Relaxed structures: TiNi

In TiNi, a fraction x of the Ti atoms was replaced by Nb. Every composition used one cell of 8 atoms with 4 of these sites, and the atoms and the lattice relaxed.

TiNi (P4/nmm), relaxed in HSE06:
{"group": "P4/nmm", "origin": 2, "cell": {"a": 3.068, "c": 5.692}, "sites": [["Ni", "2c", 0.25, 0.25, 0.6276], ["Ti", "2c", 0.25, 0.25, 0.1645]]}

Ti3NbNi4 (I4mm), relaxed in PBEsol:
{"group": "I4mm", "cell": {"a": 4.33, "c": 11.373}, "sites": [["Nb", "2a", 0, 0, 0.8261], ["Ni", "2a", 0, 0, 0.0614], ["Ni", "2a", 0, 0, 0.5616], ["Ni", "4b", 0, 0.5, 0.4408], ["Ti", "2a", 0, 0, 0.3296], ["Ti", "4b", 0, 0.5, 0.1699]]}

Ti3NbNi4 (I4mm), relaxed in HSE06:
{"group": "I4mm", "cell": {"a": 4.331, "c": 11.555}, "sites": [["Nb", "2a", 0, 0, 0.8274], ["Ni", "2a", 0, 0, 0.0615], ["Ni", "2a", 0, 0, 0.5622], ["Ni", "4b", 0, 0.5, 0.4405], ["Ti", "2a", 0, 0, 0.3308], ["Ti", "4b", 0, 0.5, 0.1686]]}

TiNbNi2 (Imma), relaxed in PBEsol:
{"group": "Imma", "cell": {"a": 4.356, "b": 4.362, "c": 11.433}, "sites": [["Nb", "4e", 0, 0.25, 0.3272], ["Ni", "4e", 0, 0.25, 0.0588], ["Ni", "4e", 0, 0.25, 0.5596], ["Ti", "4e", 0, 0.25, 0.8305]]}

TiNbNi2 (Imma), relaxed in HSE06:
{"group": "Imma", "cell": {"a": 4.358, "b": 4.359, "c": 11.586}, "sites": [["Nb", "4e", 0, 0.25, 0.328], ["Ni", "4e", 0, 0.25, 0.0593], ["Ni", "4e", 0, 0.25, 0.5601], ["Ti", "4e", 0, 0.25, 0.8311]]}

TiNb3Ni4 (I4mm), relaxed in PBEsol:
{"group": "I4mm", "cell": {"a": 4.394, "c": 11.471}, "sites": [["Nb", "2a", 0, 0, 0.6713], ["Nb", "4b", 0, 0.5, 0.3281], ["Ni", "2a", 0, 0, 0.4423], ["Ni", "2a", 0, 0, 0.9436], ["Ni", "4b", 0, 0.5, 0.0595], ["Ti", "2a", 0, 0, 0.1676]]}

TiNb3Ni4 (I4mm), relaxed in HSE06:
{"group": "I4mm", "cell": {"a": 4.404, "c": 11.542}, "sites": [["Nb", "2a", 0, 0, 0.6711], ["Nb", "4b", 0, 0.5, 0.3287], ["Ni", "2a", 0, 0, 0.441], ["Ni", "2a", 0, 0, 0.9426], ["Ni", "4b", 0, 0.5, 0.0605], ["Ti", "2a", 0, 0, 0.1668]]}

NbNi (P4/nmm), relaxed in PBEsol:
{"group": "P4/nmm", "origin": 2, "cell": {"a": 3.14, "c": 5.731}, "sites": [["Nb", "2c", 0.25, 0.25, 0.8401], ["Ni", "2c", 0.25, 0.25, 0.3842]]}

NbNi (P4/nmm), relaxed in HSE06:
{"group": "P4/nmm", "origin": 2, "cell": {"a": 3.148, "c": 5.757}, "sites": [["Nb", "2c", 0.25, 0.25, 0.8388], ["Ni", "2c", 0.25, 0.25, 0.3829]]}
